Relaxed structures: InGa4Al3N8

One point defect at a time was put into InGa4Al3N8: N vacancy (site 8 of 8); In-on-Ga antisite (site 1 of 4). The perfect cell has 48 atoms. Its lattice was held, and the atoms relaxed.

InGa4Al3N8 (P3m1), relaxed in r2SCAN (VASP):
{"group": "P3m1", "cell": {"a": 3.196, "c": 20.858}, "sites": [["Al", "1b", "1/3", "2/3", 0.1348], ["Al", "1b", "1/3", "2/3", 0.6199], ["Al", "1c", "2/3", "1/3", 0.5018], ["Ga", "1b", "1/3", "2/3", 0.3801], ["Ga", "1b", "1/3", "2/3", 0.8658], ["Ga", "1c", "2/3", "1/3", 0.2557], ["Ga", "1c", "2/3", "1/3", 0.7412], ["In", "1c", "2/3", "1/3", 0.0009], ["N", "1b", "1/3", "2/3", 0.0453], ["N", "1b", "1/3", "2/3", 0.2865], ["N", "1b", "1/3", "2/3", 0.5295], ["N", "1b", "1/3", "2/3", 0.772], ["N", "1c", "2/3", "1/3", 0.1617], ["N", "1c", "2/3", "1/3", 0.4114], ["N", "1c", "2/3", "1/3", 0.6471], ["N", "1c", "2/3", "1/3", 0.8963]]}

InGa4Al3N8 (P3m1), relaxed in PBEsol (VASP):
{"group": "P3m1", "cell": {"a": 3.194, "c": 20.841}, "sites": [["Al", "1b", "1/3", "2/3", 0.3797], ["Al", "1b", "1/3", "2/3", 0.8652], ["Al", "1c", "2/3", "1/3", 0.4982], ["Ga", "1b", "1/3", "2/3", 0.1342], ["Ga", "1b", "1/3", "2/3", 0.62], ["Ga", "1c", "2/3", "1/3", 0.2585], ["Ga", "1c", "2/3", "1/3", 0.7442], ["In", "1c", "2/3", "1/3", 0.9996], ["N", "1b", "1/3", "2/3", 0.2279], ["N", "1b", "1/3", "2/3", 0.4704], ["N", "1b", "1/3", "2/3", 0.7136], ["N", "1b", "1/3", "2/3", 0.9551], ["N", "1c", "2/3", "1/3", 0.1039], ["N", "1c", "2/3", "1/3", 0.3524], ["N", "1c", "2/3", "1/3", 0.589], ["N", "1c", "2/3", "1/3", 0.8381]]}

A neutral N vacancy (site 8 of 8) in InGa4Al3N8 (P3m1), 48-atom cell, relaxed in r2SCAN (VASP):
{"group": "P31m", "cell": {"a": 5.535, "c": 20.858}, "sites": [["Al", "1a", 0, 0, 0.5027], ["Al", "2b", "1/3", "2/3", 0.502], ["Al", "3c", 0, 0.6438, 0.1352], ["Al", "3c", 0, 0.6663, 0.6197], ["Ga", "1a", 0, 0, 0.249], ["Ga", "1a", 0, 0, 0.7404], ["Ga", "2b", "1/3", "2/3", 0.2594], ["Ga", "2b", "1/3", "2/3", 0.7405], ["Ga", "3c", 0, 0.6667, 0.8648], ["Ga", "3c", 0, 0.6696, 0.381], ["In", "1a", 0, 0, 0], ["In", "2b", "1/3", "2/3", 0.0002], ["N", "1a", 0, 0, 0.4121], ["N", "1a", 0, 0, 0.6457], ["N", "1a", 0, 0, 0.8953], ["N", "2b", "1/3", "2/3", 0.1651], ["N", "2b", "1/3", "2/3", 0.4108], ["N", "2b", "1/3", "2/3", 0.6459], ["N", "2b", "1/3", "2/3", 0.8952], ["N", "3c", 0, 0.6662, 0.5288], ["N", "3c", 0, 0.6668, 0.7704], ["N", "3c", 0, 0.6691, 0.0485], ["N", "3c", 0, 0.6707, 0.2865]]}

A neutral N vacancy (site 8 of 8) in InGa4Al3N8 (P3m1), 48-atom cell, relaxed in PBEsol (VASP):
{"group": "P31m", "cell": {"a": 5.532, "c": 20.841}, "sites": [["Al", "1a", 0, 0, 0.5026], ["Al", "2b", "1/3", "2/3", 0.5018], ["Al", "3c", 0, 0.6481, 0.1353], ["Al", "3c", 0, 0.6663, 0.62], ["Ga", "1a", 0, 0, 0.2497], ["Ga", "1a", 0, 0, 0.7409], ["Ga", "2b", "1/3", "2/3", 0.2591], ["Ga", "2b", "1/3", "2/3", 0.741], ["Ga", "3c", 0, 0.6665, 0.8652], ["Ga", "3c", 0, 0.6696, 0.3806], ["In", "1a", 0, 0, 0.9995], ["In", "2b", "1/3", "2/3", 0.0002], ["N", "1a", 0, 0, 0.4115], ["N", "1a", 0, 0, 0.6463], ["N", "1a", 0, 0, 0.8953], ["N", "2b", "1/3", "2/3", 0.165], ["N", "2b", "1/3", "2/3", 0.4101], ["N", "2b", "1/3", "2/3", 0.6465], ["N", "2b", "1/3", "2/3", 0.8955], ["N", "3c", 0, 0.6662, 0.5287], ["N", "3c", 0, 0.6667, 0.7709], ["N", "3c", 0, 0.6695, 0.0479], ["N", "3c", 0, 0.6706, 0.2861]]}

A neutral In-on-Ga antisite (site 1 of 4) in InGa4Al3N8 (P3m1), 48-atom cell, relaxed in r2SCAN (VASP):
{"group": "P31m", "cell": {"a": 5.535, "c": 20.858}, "sites": [["Al", "1a", 0, 0, 0.1354], ["Al", "1a", 0, 0, 0.6193], ["Al", "2b", "1/3", "2/3", 0.1366], ["Al", "2b", "1/3", "2/3", 0.618], ["Al", "3c", 0, 0.333, 0.501], ["Ga", "1a", 0, 0, 0.38], ["Ga", "2b", "1/3", "2/3", 0.38], ["Ga", "2b", "1/3", "2/3", 0.8662], ["Ga", "3c", 0, 0.3328, 0.2563], ["Ga", "3c", 0, 0.3369, 0.7389], ["In", "1a", 0, 0, 0.8663], ["In", "3c", 0, 0.3373, 0.0032], ["N", "1a", 0, 0, 0.0455], ["N", "1a", 0, 0, 0.2868], ["N", "1a", 0, 0, 0.5289], ["N", "1a", 0, 0, 0.7644], ["N", "2b", "1/3", "2/3", 0.0479], ["N", "2b", "1/3", "2/3", 0.2866], ["N", "2b", "1/3", "2/3", 0.528], ["N", "2b", "1/3", "2/3", 0.7716], ["N", "3c", 0, 0.3325, 0.1627], ["N", "3c", 0, 0.3332, 0.4109], ["N", "3c", 0, 0.3358, 0.6452], ["N", "3c", 0, 0.3593, 0.8998]]}

A neutral In-on-Ga antisite (site 1 of 4) in InGa4Al3N8 (P3m1), 48-atom cell, relaxed in PBEsol (VASP):
{"group": "P31m", "cell": {"a": 5.532, "c": 20.841}, "sites": [["Al", "1a", 0, 0, 0.1354], ["Al", "1a", 0, 0, 0.6196], ["Al", "2b", "1/3", "2/3", 0.1367], ["Al", "2b", "1/3", "2/3", 0.6183], ["Al", "3c", 0, 0.333, 0.501], ["Ga", "1a", 0, 0, 0.38], ["Ga", "2b", "1/3", "2/3", 0.38], ["Ga", "2b", "1/3", "2/3", 0.866], ["Ga", "3c", 0, 0.3328, 0.2565], ["Ga", "3c", 0, 0.337, 0.7391], ["In", "1a", 0, 0, 0.8664], ["In", "3c", 0, 0.3373, 0.0027], ["N", "1a", 0, 0, 0.0451], ["N", "1a", 0, 0, 0.2868], ["N", "1a", 0, 0, 0.5289], ["N", "1a", 0, 0, 0.7644], ["N", "2b", "1/3", "2/3", 0.0475], ["N", "2b", "1/3", "2/3", 0.2866], ["N", "2b", "1/3", "2/3", 0.5281], ["N", "2b", "1/3", "2/3", 0.7716], ["N", "3c", 0, 0.3325, 0.163], ["N", "3c", 0, 0.3332, 0.4105], ["N", "3c", 0, 0.3357, 0.6456], ["N", "3c", 0, 0.3595, 0.8995]]}
